Relaxed structures from a DFT study of La on Zr's site in ZrO2 (Pca21)

They can include metastable forms and reference structures, such as a clean host or a free molecule. Learned potentials proposed many of the starting structures, and made any amorphous part.

A periodic cell (LaO64Zr31, charge -1), relaxed in r2SCAN:
96
Lattice="10.5722 0 0 5.2861 -10.1442 0 5.2861 0 -10.1948" pbc="T T T"
La 10.643 -8.884 -10.154
Zr 16.019 -3.881 -10.193
Zr 13.335 -1.221 -10.18
O 14.645 -9.958 -8.912
O 11.978 -5.287 -8.933
O 17.277 -5.27 -8.91
O 9.325 -4.883 -8.93
O 14.645 -4.898 -8.921
O 11.956 -0.21 -8.921
O 19.8 -10.098 -8.809
O 6.762 -0.254 -8.825
O 8.715 -7.34 -8.462
O 16.594 -7.959 -8.362
O 13.951 -7.284 -8.39
O 11.28 -2.906 -8.37
O 13.93 -2.283 -8.372
O 8.65 -2.21 -8.361
O 5.985 -2.909 -8.346
O 11.36 -7.927 -8.084
Zr 18.332 -8.99 -7.657
Zr 15.698 -6.264 -7.66
Zr 7.761 -3.89 -7.658
Zr 13.046 -3.926 -7.652
Zr 10.403 -1.202 -7.664
Zr 13.08 -8.974 -7.603
Zr 10.391 -6.237 -7.629
Zr 5.123 -1.214 -7.615
O 14.454 -9.982 -6.356
O 6.506 -5.271 -6.373
O 11.791 -5.279 -6.355
O 9.141 -4.889 -6.373
O 14.439 -4.898 -6.38
O 11.795 -0.202 -6.383
O 9.151 -9.95 -6.328
O 6.504 -0.211 -6.323
O 7.229 -7.959 -5.829
O 15.156 -7.267 -5.833
O 9.865 -7.248 -5.798
O 7.22 -2.887 -5.823
O 12.511 -2.896 -5.81
O 4.57 -2.197 -5.805
O 9.864 -2.204 -5.824
O 12.567 -8.015 -5.694
Zr 10.737 -8.96 -5.098
Zr 16.026 -8.968 -5.106
Zr 8.094 -6.267 -5.095
Zr 13.38 -6.262 -5.092
Zr 5.454 -3.895 -5.117
Zr 10.732 -3.889 -5.098
Zr 8.093 -1.191 -5.089
Zr 13.37 -1.183 -5.095
O 11.988 -0.173 -3.856
O 9.36 -9.959 -3.809
O 14.643 -9.948 -3.826
O 11.992 -5.259 -3.819
O 6.718 -5.241 -3.842
O 9.352 -4.881 -3.828
O 14.627 -4.864 -3.85
O 6.708 -0.204 -3.8
O 5.99 -7.945 -3.279
O 8.654 -7.259 -3.294
O 13.919 -7.246 -3.274
O 5.982 -2.882 -3.28
O 11.263 -2.877 -3.276
O 3.337 -2.165 -3.257
O 8.638 -2.203 -3.292
O 11.261 -7.965 -3.249
Zr 7.778 -8.971 -2.564
Zr 13.037 -8.96 -2.568
Zr 10.413 -6.251 -2.56
Zr 5.119 -6.214 -2.594
Zr 7.762 -3.888 -2.567
Zr 13.036 -3.861 -2.561
Zr 5.128 -1.176 -2.539
Zr 10.406 -1.175 -2.544
O 14.314 -10.082 -1.339
O 9.168 -9.919 -1.264
O 6.508 -5.225 -1.299
O 11.796 -5.248 -1.282
O 9.155 -4.865 -1.287
O 3.853 -4.743 -1.3
O 1.319 -0.287 -1.342
O 6.469 -0.174 -1.26
O 7.341 -7.878 -0.826
O 4.528 -7.011 -0.818
O 12.548 -7.967 -0.717
O 9.934 -7.213 -0.711
O 1.933 -2.897 -0.688
O 7.204 -2.89 -0.742
O 4.588 -2.153 -0.699
O 9.867 -2.192 -0.708
Zr 10.73 -8.949 -0.003
Zr 8.116 -6.237 -0.02
Zr 13.365 -6.203 -0.046
Zr 5.428 -3.891 -0.02
Zr 2.8 -1.164 -0.009

A periodic cell (LaO64Zr31, charge +1), relaxed in r2SCAN:
96
Lattice="10.5722 0 0 5.2861 -10.1442 0 5.2861 0 -10.1948" pbc="T T T"
Zr 13.451 -6.089 -10.178
Zr 16.01 -3.822 -10.182
Zr 13.288 -1.225 -10.167
Zr 18.517 -6.186 -10.121
La 10.559 -9.074 -10.039
O 14.644 -9.958 -8.921
O 11.978 -5.272 -8.927
O 17.255 -5.241 -8.883
O 9.312 -4.895 -8.923
O 14.648 -4.89 -8.908
O 11.924 -0.185 -8.925
O 6.766 -0.268 -8.817
O 14.447 -0.012 -8.727
O 8.785 -7.401 -8.581
O 16.63 -7.897 -8.431
O 13.945 -7.286 -8.433
O 11.28 -2.894 -8.408
O 13.932 -2.322 -8.385
O 8.657 -2.205 -8.377
O 5.991 -2.909 -8.322
O 11.355 -7.952 -8.062
Zr 10.396 -1.208 -7.661
Zr 13.078 -8.964 -7.592
Zr 18.311 -8.996 -7.643
Zr 15.677 -6.271 -7.628
Zr 10.403 -6.247 -7.623
Zr 7.783 -3.864 -7.628
Zr 13.027 -3.913 -7.615
Zr 5.113 -1.254 -7.562
O 14.451 -9.986 -6.362
O 6.504 -5.27 -6.379
O 9.141 -4.904 -6.368
O 14.422 -4.909 -6.362
O 11.792 -0.203 -6.39
O 9.139 -9.951 -6.295
O 11.778 -5.29 -6.331
O 6.501 -0.21 -6.322
O 7.206 -7.947 -5.88
O 9.842 -7.264 -5.82
O 15.137 -7.271 -5.839
O 7.213 -2.877 -5.823
O 12.484 -2.894 -5.818
O 4.543 -2.206 -5.795
O 9.854 -2.217 -5.832
O 12.569 -8.017 -5.67
Zr 10.729 -8.966 -5.103
Zr 16.009 -8.977 -5.126
Zr 8.095 -6.284 -5.112
Zr 13.368 -6.268 -5.056
Zr 5.452 -3.892 -5.138
Zr 10.727 -3.888 -5.075
Zr 8.088 -1.176 -5.09
Zr 13.357 -1.199 -5.092
O 6.715 -5.229 -3.879
O 11.97 -0.188 -3.869
O 9.334 -9.962 -3.797
O 14.64 -9.935 -3.829
O 12 -5.263 -3.782
O 9.341 -4.891 -3.821
O 14.627 -4.824 -3.832
O 6.689 -0.202 -3.807
O 6.035 -7.942 -3.362
O 11.26 -7.942 -3.256
O 8.629 -7.269 -3.287
O 5.997 -2.859 -3.319
O 8.665 -2.172 -3.298
O 14 -7.248 -3.219
O 11.285 -2.896 -3.238
O 3.319 -2.183 -3.247
Zr 5.23 -6.175 -2.704
Zr 7.761 -9.02 -2.639
Zr 13.027 -8.952 -2.596
Zr 10.389 -6.248 -2.562
Zr 7.774 -3.848 -2.598
Zr 5.119 -1.193 -2.554
Zr 13.055 -3.898 -2.518
Zr 10.399 -1.176 -2.549
O 6.558 -5.073 -1.367
O 14.271 -10.081 -1.338
O 3.882 -5.112 -1.264
O 9.177 -4.789 -1.271
O 1.321 -0.251 -1.344
O 6.418 -0.145 -1.263
O 9.107 -9.89 -1.244
O 11.74 -5.258 -1.241
O 6.954 -7.626 -0.886
O 9.758 -7.26 -0.753
O 5.543 -7.088 -0.822
O 7.193 -2.838 -0.768
O 4.544 -2.229 -0.762
O 12.603 -7.931 -0.746
O 1.973 -2.946 -0.667
O 9.902 -2.118 -0.672
Zr 10.705 -8.952 -0.005
Zr 5.431 -3.899 -0.016
Zr 2.798 -1.17 -0.007

A periodic cell (LaO64Zr31, charge +1), relaxed in r2SCAN:
96
Lattice="10.5722 0 0 5.2861 -10.1442 0 5.2861 0 -10.1948" pbc="T T T"
Zr 10.767 -3.896 -10.156
Zr 15.987 -3.842 -10.193
Zr 18.299 -6.42 -9.909
O 19.816 -10.057 -8.862
O 14.66 -9.933 -8.934
O 12.002 -5.264 -8.922
O 9.265 -4.871 -8.893
O 14.635 -4.867 -8.899
O 6.727 -0.151 -8.902
O 11.946 -0.157 -8.929
O 17.19 -5.141 -8.832
O 16.812 -7.716 -8.62
O 8.821 -7.403 -8.458
O 14.036 -7.294 -8.408
O 11.278 -2.889 -8.372
O 6.015 -2.813 -8.396
O 13.919 -2.236 -8.386
O 8.645 -2.146 -8.378
O 11.417 -7.842 -8.166
Zr 5.13 -1.167 -7.655
Zr 10.402 -1.178 -7.666
Zr 18.349 -9.02 -7.645
Zr 13.071 -8.95 -7.635
Zr 10.418 -6.181 -7.617
Zr 15.677 -6.216 -7.621
Zr 13.063 -3.882 -7.634
Zr 7.782 -3.818 -7.634
O 14.472 -9.951 -6.379
O 6.519 -5.233 -6.359
O 9.156 -4.857 -6.353
O 14.439 -4.882 -6.353
O 6.516 -0.178 -6.371
O 11.805 -0.181 -6.398
O 9.158 -9.931 -6.346
O 11.801 -5.252 -6.339
O 7.204 -7.924 -5.903
O 9.877 -7.238 -5.823
O 15.174 -7.25 -5.83
O 7.218 -2.851 -5.828
O 12.506 -2.875 -5.813
O 4.575 -2.176 -5.843
O 9.868 -2.188 -5.843
O 12.571 -7.996 -5.715
Zr 10.738 -8.953 -5.112
Zr 16.032 -8.969 -5.12
Zr 8.125 -6.263 -5.122
Zr 13.379 -6.265 -5.072
Zr 10.731 -3.873 -5.097
Zr 5.459 -3.848 -5.127
Zr 8.103 -1.169 -5.112
Zr 13.383 -1.183 -5.104
O 14.647 -9.946 -3.856
O 6.741 -5.239 -3.862
O 11.995 -0.172 -3.865
O 9.366 -9.97 -3.818
O 12.004 -5.258 -3.791
O 9.364 -4.876 -3.815
O 14.643 -4.831 -3.804
O 6.7 -0.213 -3.84
O 6.007 -7.967 -3.283
O 11.286 -7.952 -3.28
O 8.658 -7.272 -3.327
O 13.997 -7.262 -3.284
O 6.012 -2.889 -3.297
O 11.3 -2.89 -3.255
O 3.335 -2.199 -3.293
O 8.664 -2.196 -3.31
Zr 5.237 -6.194 -2.744
Zr 7.801 -8.979 -2.569
Zr 13.04 -8.972 -2.643
Zr 10.415 -6.253 -2.563
Zr 7.789 -3.867 -2.558
Zr 5.117 -1.217 -2.57
Zr 10.406 -1.149 -2.551
Zr 12.982 -3.849 -2.544
O 14.338 -10.033 -1.368
O 9.159 -9.978 -1.27
O 6.515 -5.228 -1.32
O 9.159 -4.866 -1.269
O 1.293 -0.25 -1.339
O 6.462 -0.229 -1.286
O 11.775 -5.265 -1.225
O 3.965 -5.136 -1.187
O 7.293 -7.834 -0.854
O 12.576 -8.035 -0.8
O 9.916 -7.255 -0.756
O 4.332 -6.529 -0.778
O 4.511 -2.32 -0.799
O 1.944 -2.924 -0.717
O 7.213 -2.889 -0.723
O 9.859 -2.166 -0.738
Zr 10.725 -8.993 -0.064
La 5.316 -8.751 -0.002
Zr 8.143 -6.232 -0.013
Zr 2.765 -1.159 -0.015
Zr 8.063 -1.191 -0.016

A periodic cell (LaO64Zr31, charge +1), relaxed in r2SCAN:
96
Lattice="10.5722 0 0 5.2861 -10.1442 0 5.2861 0 -10.1948" pbc="T T T"
Zr 16.084 -9.113 -10.186
La 10.69 -8.875 -10.185
Zr 13.363 -5.985 -10.056
O 19.838 -10.065 -8.86
O 14.64 -9.949 -8.917
O 17.27 -5.26 -8.908
O 11.955 -5.19 -8.854
O 9.321 -4.894 -8.933
O 14.652 -4.836 -8.912
O 11.971 -0.22 -8.932
O 6.781 -0.228 -8.845
O 8.718 -7.346 -8.496
O 16.588 -7.958 -8.409
O 13.954 -7.203 -8.352
O 6.002 -2.887 -8.369
O 11.273 -2.868 -8.355
O 8.656 -2.209 -8.378
O 13.929 -2.227 -8.34
O 11.42 -7.845 -8.203
Zr 18.343 -8.979 -7.663
Zr 7.759 -3.876 -7.652
Zr 13.095 -8.945 -7.615
Zr 15.72 -6.271 -7.64
Zr 10.381 -6.225 -7.615
Zr 13.044 -3.84 -7.577
Zr 5.149 -1.19 -7.637
Zr 10.392 -1.193 -7.639
O 9.168 -9.939 -6.365
O 6.512 -5.259 -6.362
O 9.138 -4.872 -6.367
O 14.449 -4.884 -6.379
O 11.802 -0.188 -6.395
O 14.459 -9.954 -6.348
O 11.779 -5.255 -6.337
O 6.519 -0.187 -6.344
O 7.223 -7.96 -5.834
O 9.857 -7.251 -5.844
O 15.179 -7.254 -5.814
O 7.216 -2.874 -5.819
O 12.499 -2.888 -5.781
O 4.582 -2.195 -5.82
O 9.861 -2.186 -5.818
O 12.55 -7.987 -5.748
Zr 16.025 -8.967 -5.098
Zr 10.754 -8.943 -5.129
Zr 8.081 -6.264 -5.113
Zr 13.379 -6.249 -5.122
Zr 5.456 -3.896 -5.114
Zr 10.715 -3.875 -5.094
Zr 8.095 -1.182 -5.091
Zr 13.397 -1.181 -5.139
O 9.375 -9.984 -3.861
O 14.608 -4.861 -3.853
O 11.997 -0.206 -3.889
O 14.659 -9.961 -3.821
O 6.714 -5.265 -3.819
O 11.973 -5.272 -3.817
O 9.343 -4.888 -3.83
O 6.716 -0.191 -3.808
O 8.693 -7.288 -3.358
O 11.261 -7.96 -3.278
O 13.931 -7.276 -3.339
O 5.999 -2.923 -3.251
O 11.258 -2.889 -3.254
O 3.352 -2.175 -3.277
O 8.643 -2.215 -3.275
O 6.052 -7.975 -3.166
Zr 7.871 -9.054 -2.694
Zr 13.042 -8.955 -2.573
Zr 5.086 -6.226 -2.614
Zr 10.419 -6.23 -2.642
Zr 7.767 -3.897 -2.559
Zr 13.045 -3.861 -2.577
Zr 5.148 -1.208 -2.57
Zr 10.423 -1.169 -2.546
O 1.385 -0.208 -1.365
O 9.233 -9.996 -1.319
O 14.334 -10.049 -1.335
O 11.759 -5.289 -1.274
O 9.189 -4.908 -1.277
O 3.851 -4.775 -1.297
O 6.532 -0.263 -1.268
O 6.498 -5.339 -1.226
O 4.415 -7.11 -0.899
O 12.334 -7.906 -0.777
O 8.034 -7.841 -0.824
O 9.495 -7.48 -0.764
O 7.256 -2.982 -0.689
O 1.951 -2.896 -0.713
O 4.612 -2.165 -0.703
O 9.898 -2.169 -0.705
Zr 13.348 -6.209 -0.043
Zr 5.404 -3.874 -0.002
Zr 10.773 -3.86 -0.008
Zr 2.814 -1.172 -0.015
Zr 8.096 -1.245 -0.001

A periodic cell (LaO128Zr63, charge -1), relaxed in r2SCAN:
192
Lattice="0 10.1442 10.1948 0 10.1442 -10.1948 -10.5722 10.1442 0" pbc="T T T"
O -3.869 15.037 -8.905
O -6.5 15.399 -8.92
O -1.344 10.191 -8.807
O -9.091 20.038 -8.82
O -1.857 12.954 -8.459
O -7.192 18.072 -8.366
Zr -2.81 11.305 -7.653
Zr -5.441 14.034 -7.655
Zr -8.082 16.395 -7.655
Zr -0.159 8.93 -7.612
O -4.067 15.028 -6.364
O -6.704 15.401 -6.371
O -1.421 10.344 -6.324
O -9.352 20.084 -6.318
O -0.715 7.951 -5.799
O -3.343 12.336 -5.826
O -5.984 13.023 -5.836
O -0.708 13.054 -5.771
O -8.632 17.404 -5.82
O -3.353 17.407 -5.821
O -5.996 18.095 -5.811
O -8.574 22.428 -5.681
Zr -2.483 8.966 -5.089
Zr -5.12 11.33 -5.103
Zr -7.753 14.029 -5.107
Zr -2.485 14.028 -5.086
Zr -10.4 16.395 -5.115
Zr -5.124 16.402 -5.1
Zr -7.772 19.103 -5.084
Zr -10.404 21.479 -5.091
O -1.236 5.284 -3.851
O -3.858 9.966 -3.818
O -6.497 10.326 -3.826
O -1.211 10.341 -3.8
O -9.134 15.046 -3.84
O -3.861 15.033 -3.819
O -6.501 15.411 -3.821
O -1.215 15.401 -3.818
O -9.149 20.096 -3.792
O -3.863 20.093 -3.818
O -6.505 20.484 -3.81
O -9.144 25.179 -3.805
O -1.941 7.983 -3.254
O -4.566 12.339 -3.28
O -7.187 13.02 -3.311
O -9.871 17.409 -3.277
O -4.58 17.408 -3.269
O -7.228 18.109 -3.259
O -1.924 18.073 -3.303
O -1.944 13.039 -3.249
O -9.877 22.472 -3.232
O -7.222 23.195 -3.233
Zr -0.173 3.933 -2.6
Zr -2.824 6.285 -2.575
Zr -8.081 11.323 -2.567
Zr -5.439 14.033 -2.557
Zr -8.095 16.404 -2.555
Zr -2.802 16.395 -2.561
Zr -5.446 8.975 -2.547
Zr -0.154 8.968 -2.541
Zr -2.797 11.328 -2.546
Zr -0.159 14.038 -2.544
Zr -5.454 19.106 -2.545
Zr -8.093 21.479 -2.55
O -1.44 5.412 -1.295
O -4.06 9.964 -1.272
O -1.42 10.345 -1.264
O -6.673 10.365 -1.267
O -4.056 15.026 -1.276
O -9.353 15.073 -1.296
O -6.699 15.421 -1.279
O -1.423 15.407 -1.272
O -9.354 20.113 -1.263
O -4.119 20.112 -1.264
O -1.547 20.347 -1.335
O -6.727 20.48 -1.265
O -9.353 25.168 -1.265
O -0.777 3.13 -0.837
O -8.518 12.421 -0.828
O -3.373 7.289 -0.727
O -6.001 7.962 -0.734
O -0.69 7.997 -0.69
O -3.332 12.325 -0.713
O -0.7 13.034 -0.713
O -5.93 13.07 -0.708
O -8.642 17.42 -0.726
O -3.361 17.388 -0.738
O -5.997 18.1 -0.712
O -0.697 18.088 -0.708
O -8.63 22.477 -0.707
O -3.333 22.479 -0.727
O -5.981 23.183 -0.716
O -8.616 27.512 -0.677
Zr -2.493 3.948 -0.04
Zr -5.132 6.273 0
Zr -7.771 8.977 -0.004
Zr -2.478 8.969 -0.004
Zr -5.121 11.338 0
La -10.502 11.413 0.039
Zr -2.477 14.031 -0.006
Zr -7.745 14.057 -0.013
Zr -10.42 16.406 -0.015
Zr -5.124 16.393 -0.008
Zr -7.772 19.11 -0.004
Zr -2.519 19.064 0.02
Zr -10.41 21.474 -0.001
Zr -5.129 21.478 -0.001
Zr -7.763 24.178 -0.005
Zr -10.409 26.539 0.009
O -1.245 5.273 1.272
O -3.856 9.957 1.279
O -6.488 10.324 1.285
O -1.215 10.338 1.282
O -9.163 15.015 1.273
O -3.87 15.015 1.273
O -6.505 15.42 1.286
O -1.214 15.373 1.271
O -9.151 20.096 1.277
O -3.906 20.084 1.279
O -6.515 20.482 1.281
O -9.138 25.157 1.282
O -4.572 7.265 1.823
O -1.94 7.963 1.832
O -4.573 12.328 1.842
O -7.201 13.016 1.809
O -1.936 13.021 1.83
O -9.869 17.395 1.836
O -4.58 17.403 1.819
O -1.92 18.004 1.819
O -7.233 18.1 1.833
O -9.862 22.471 1.829
O -4.558 22.482 1.825
O -7.212 23.167 1.824
O -9.867 27.518 1.855
O -9.792 12.364 2.126
Zr -2.81 6.264 2.546
Zr -5.446 8.957 2.548
Zr -0.161 8.96 2.538
Zr -2.803 11.323 2.546
Zr -5.458 14.025 2.543
Zr -0.157 14.027 2.543
Zr -8.099 16.394 2.545
Zr -2.812 16.37 2.549
Zr -5.46 19.098 2.54
Zr -8.091 21.47 2.542
Zr -0.179 3.917 2.581
Zr -8.068 11.322 2.599
O -1.433 5.262 3.832
O -4.064 9.951 3.83
O -6.694 10.313 3.847
O -1.422 10.327 3.825
O -9.348 15.028 3.845
O -4.078 15.017 3.829
O -6.715 15.401 3.828
O -1.42 15.397 3.815
O -9.355 20.102 3.813
O -4.069 20.095 3.828
O -6.711 20.477 3.827
O -9.35 25.166 3.822
O -0.703 7.95 4.368
O -3.35 12.323 4.378
O -5.992 13.022 4.374
O -0.707 13.03 4.371
O -8.638 17.405 4.377
O -3.349 17.4 4.384
O -5.998 18.096 4.369
O -8.633 22.479 4.369
Zr -2.474 8.958 5.094
Zr -5.123 11.321 5.092
Zr -7.763 14.036 5.117
Zr -2.488 14.029 5.084
Zr -10.408 16.406 5.109
Zr -5.129 16.399 5.086
Zr -7.771 19.106 5.09
Zr -10.411 21.471 5.09
O -9.154 20.115 6.337
O -1.215 10.334 6.367
O -3.871 15.03 6.372
O -6.503 15.412 6.379
O -4.595 12.333 6.92
O -1.947 13.026 6.886
O -9.862 17.402 6.933
O -4.595 17.422 6.91
O -7.23 18.108 6.926
O -9.869 22.486 6.925
Zr -2.824 11.328 7.631
Zr -5.447 14.039 7.644
Zr -0.161 8.96 7.651
Zr -8.088 16.411 7.661
O -4.069 15.05 8.922
O -6.704 15.408 8.926
O -9.244 19.995 8.858

A periodic cell (LaO128Zr63, charge +1), relaxed in r2SCAN:
192
Lattice="0 10.1442 10.1948 0 10.1442 -10.1948 -10.5722 10.1442 0" pbc="T T T"
O -6.53 15.412 -8.918
O -9.145 20.113 -8.879
O -1.328 10.22 -8.849
O -3.961 15.145 -8.823
O -1.775 12.878 -8.447
O -7.217 18.099 -8.384
Zr -8.096 16.413 -7.669
Zr -0.158 8.951 -7.649
Zr -2.806 11.255 -7.631
Zr -5.477 14.071 -7.634
O -6.705 15.409 -6.378
O -1.423 10.338 -6.339
O -4.075 15.038 -6.338
O -9.357 20.098 -6.349
O -3.37 12.351 -5.885
O -5.988 13.005 -5.874
O -0.718 7.962 -5.825
O -0.716 13.046 -5.787
O -8.642 17.417 -5.84
O -3.358 17.422 -5.811
O -6 18.103 -5.82
O -8.593 22.444 -5.713
Zr -2.484 8.949 -5.09
Zr -5.119 11.324 -5.094
Zr -7.736 14.02 -5.131
Zr -2.494 14.027 -5.08
Zr -10.401 16.426 -5.143
Zr -5.128 16.415 -5.087
Zr -7.774 19.115 -5.104
Zr -10.405 21.478 -5.092
O -9.127 15.034 -3.876
O -1.226 5.313 -3.809
O -3.863 9.954 -3.824
O -6.498 10.327 -3.825
O -1.212 10.316 -3.808
O -3.858 15.032 -3.805
O -6.505 15.403 -3.826
O -1.214 15.392 -3.805
O -9.154 20.089 -3.809
O -3.874 20.076 -3.849
O -6.508 20.483 -3.824
O -9.14 25.177 -3.804
O -1.95 7.943 -3.274
O -4.556 12.335 -3.295
O -7.191 13.012 -3.333
O -1.938 13.014 -3.269
O -9.855 17.397 -3.302
O -4.581 17.396 -3.259
O -7.229 18.105 -3.272
O -1.922 18.076 -3.313
O -9.873 22.465 -3.245
O -7.218 23.181 -3.247
Zr -0.067 3.945 -2.756
Zr -2.883 6.282 -2.56
Zr -0.16 8.936 -2.56
Zr -5.458 8.98 -2.553
Zr -8.072 11.314 -2.57
Zr -5.434 14.033 -2.562
Zr -8.084 16.409 -2.555
Zr -2.791 16.396 -2.554
Zr -5.459 19.095 -2.566
Zr -8.098 21.47 -2.563
Zr -2.79 11.315 -2.543
Zr -0.159 14.029 -2.546
O -1.528 20.385 -1.353
O -4.061 9.942 -1.273
O -1.418 10.283 -1.266
O -6.686 10.363 -1.276
O -4.056 15.016 -1.268
O -9.358 15.07 -1.328
O -6.692 15.419 -1.282
O -1.422 15.395 -1.264
O -9.367 20.078 -1.266
O -4.106 20.083 -1.29
O -6.727 20.471 -1.277
O -9.355 25.166 -1.267
O -1.337 4.996 -1.175
O -8.587 12.465 -0.852
O -0.949 3.615 -0.775
O -0.759 7.82 -0.784
O -3.289 22.411 -0.801
O -3.347 7.228 -0.737
O -6.009 7.978 -0.748
O -3.331 12.315 -0.723
O -5.953 13.05 -0.732
O -0.709 13.012 -0.727
O -8.642 17.408 -0.714
O -3.354 17.387 -0.731
O -6 18.097 -0.718
O -0.712 18.094 -0.722
O -8.627 22.463 -0.719
O -5.972 23.161 -0.739
O -8.63 27.535 -0.698
Zr -5.14 21.434 -0.053
Zr -5.171 6.303 0.002
Zr -7.803 9 -0.009
Zr -2.489 8.954 -0.007
Zr -5.116 11.335 -0.005
La -10.548 11.521 0.013
Zr -2.477 14.026 -0.001
Zr -7.723 14.061 -0.014
Zr -5.113 16.396 -0.011
Zr -7.767 19.102 -0.01
Zr -2.507 19.074 -0.002
Zr -10.404 21.468 -0.011
Zr -7.769 24.168 -0.011
Zr -10.414 26.539 -0.005
Zr -10.375 16.383 0.056
Zr -2.845 3.73 0.292
O -1.308 5.261 1.315
O -3.851 9.97 1.26
O -6.504 10.34 1.271
O -1.208 10.323 1.259
O -9.146 15.026 1.277
O -3.859 15.02 1.28
O -6.494 15.429 1.287
O -1.208 15.382 1.279
O -9.141 20.095 1.273
O -3.914 20.125 1.275
O -6.492 20.5 1.277
O -9.142 25.157 1.272
O -4.359 22.706 1.584
O -4.565 7.328 1.8
O -1.926 7.98 1.818
O -4.56 12.334 1.827
O -7.182 13.024 1.791
O -1.919 13.019 1.833
O -9.861 17.396 1.831
O -4.572 17.409 1.817
O -1.932 18.035 1.818
O -7.232 18.112 1.836
O -9.846 22.473 1.821
O -7.168 23.151 1.811
O -9.869 27.538 1.829
O -9.771 12.425 2.052
Zr -5.458 8.981 2.54
Zr -0.151 8.973 2.536
Zr -2.799 11.325 2.532
Zr -5.445 14.027 2.538
Zr -0.148 14.03 2.543
Zr -2.801 16.378 2.548
Zr -5.461 19.088 2.539
Zr -8.084 21.466 2.537
Zr -0.17 3.951 2.607
Zr -2.798 6.318 2.581
Zr -8.083 11.343 2.575
Zr -8.074 16.4 2.561
O -4.058 9.963 3.807
O -6.702 10.333 3.834
O -1.401 10.34 3.806
O -9.344 15.044 3.848
O -4.069 15.014 3.838
O -6.705 15.401 3.832
O -1.42 15.398 3.831
O -9.342 20.098 3.805
O -4.069 20.1 3.82
O -6.705 20.473 3.826
O -9.345 25.181 3.808
O -1.44 5.27 3.864
O -0.705 7.948 4.346
O -3.334 12.324 4.379
O -5.99 13.025 4.365
O -0.681 13.05 4.403
O -8.634 17.408 4.377
O -3.354 17.397 4.383
O -5.989 18.088 4.369
O -8.636 22.48 4.356
Zr -2.463 8.965 5.08
Zr -5.13 11.322 5.076
Zr -7.76 14.031 5.12
Zr -2.481 14.02 5.093
Zr -10.411 16.413 5.124
Zr -5.128 16.383 5.078
Zr -7.764 19.102 5.088
Zr -10.405 21.456 5.066
O -1.211 10.325 6.343
O -9.146 20.116 6.333
O -3.86 15.019 6.395
O -6.492 15.407 6.382
O -4.574 12.335 6.899
O -1.88 13.017 6.9
O -9.856 17.409 6.931
O -4.562 17.394 6.931
O -7.207 18.099 6.914
O -9.872 22.458 6.929
Zr -2.819 11.307 7.559
Zr -5.447 14.029 7.646
Zr -0.155 8.968 7.653
Zr -8.088 16.409 7.658
O -6.72 15.396 8.93
O -9.282 20.054 8.865
O -4.097 15.025 8.974

A periodic cell (LaO64Zr31, net moment 1 μB), relaxed in HSE06:
96
Lattice="10.5722 0 0 5.2861 -10.1442 0 5.2861 0 -10.1948" pbc="T T T"
Zr 16.013 -8.967 -10.192
La 10.635 -8.845 -10.167
Zr 10.741 -3.903 -10.182
Zr 16.001 -3.867 -10.179
Zr 13.34 -1.214 -10.182
Zr 18.534 -6.235 -10.133
O 14.649 -9.971 -8.923
O 11.998 -5.267 -8.933
O 17.26 -5.237 -8.879
O 9.312 -4.878 -8.902
O 14.657 -4.912 -8.911
O 6.744 -0.207 -8.86
O 11.96 -0.199 -8.923
O 19.806 -10.093 -8.821
O 8.715 -7.352 -8.459
O 16.617 -7.927 -8.398
O 13.964 -7.295 -8.389
O 6 -2.873 -8.371
O 11.283 -2.893 -8.384
O 13.935 -2.289 -8.394
O 8.646 -2.197 -8.372
O 11.364 -7.897 -8.116
Zr 10.396 -1.201 -7.659
Zr 13.062 -8.964 -7.607
Zr 18.324 -8.999 -7.646
Zr 15.685 -6.269 -7.629
Zr 10.391 -6.226 -7.616
Zr 7.765 -3.864 -7.636
Zr 13.049 -3.912 -7.636
Zr 5.114 -1.205 -7.621
O 14.445 -9.98 -6.365
O 6.494 -5.245 -6.369
O 9.131 -4.895 -6.36
O 14.418 -4.913 -6.369
O 11.785 -0.189 -6.388
O 9.139 -9.959 -6.33
O 11.775 -5.261 -6.349
O 6.493 -0.191 -6.341
O 7.213 -7.946 -5.843
O 9.86 -7.258 -5.81
O 15.156 -7.267 -5.812
O 7.21 -2.865 -5.834
O 12.496 -2.88 -5.822
O 4.556 -2.204 -5.834
O 9.855 -2.212 -5.839
O 12.555 -8 -5.707
Zr 10.735 -8.962 -5.095
Zr 16.027 -8.977 -5.108
Zr 8.109 -6.276 -5.1
Zr 13.375 -6.273 -5.075
Zr 5.455 -3.871 -5.124
Zr 10.73 -3.883 -5.092
Zr 8.097 -1.185 -5.091
Zr 13.373 -1.187 -5.09
O 6.727 -5.239 -3.854
O 11.999 -0.16 -3.86
O 9.373 -9.982 -3.806
O 14.65 -9.959 -3.834
O 12.003 -5.25 -3.805
O 9.362 -4.893 -3.82
O 14.645 -4.863 -3.839
O 6.714 -0.196 -3.813
O 5.994 -7.951 -3.266
O 11.279 -7.951 -3.26
O 8.658 -7.275 -3.305
O 13.957 -7.257 -3.263
O 6 -2.875 -3.302
O 11.29 -2.877 -3.275
O 3.343 -2.197 -3.277
O 8.656 -2.211 -3.307
Zr 5.183 -6.2 -2.684
Zr 7.79 -8.977 -2.553
Zr 13.03 -8.963 -2.584
Zr 10.405 -6.258 -2.552
Zr 7.768 -3.88 -2.557
Zr 13.012 -3.858 -2.552
Zr 5.124 -1.198 -2.538
Zr 10.402 -1.173 -2.543
O 14.321 -10.07 -1.343
O 9.154 -9.96 -1.26
O 6.507 -5.201 -1.325
O 11.77 -5.249 -1.256
O 9.146 -4.879 -1.276
O 1.304 -0.277 -1.339
O 6.457 -0.168 -1.27
O 3.864 -4.911 -1.246
O 7.326 -7.858 -0.832
O 4.549 -6.806 -0.762
O 12.583 -7.975 -0.721
O 9.929 -7.244 -0.726
O 1.945 -2.922 -0.707
O 7.201 -2.873 -0.748
O 4.555 -2.233 -0.745
O 9.866 -2.197 -0.729
Zr 8.131 -6.242 -0.008
Zr 2.791 -1.175 -0.005
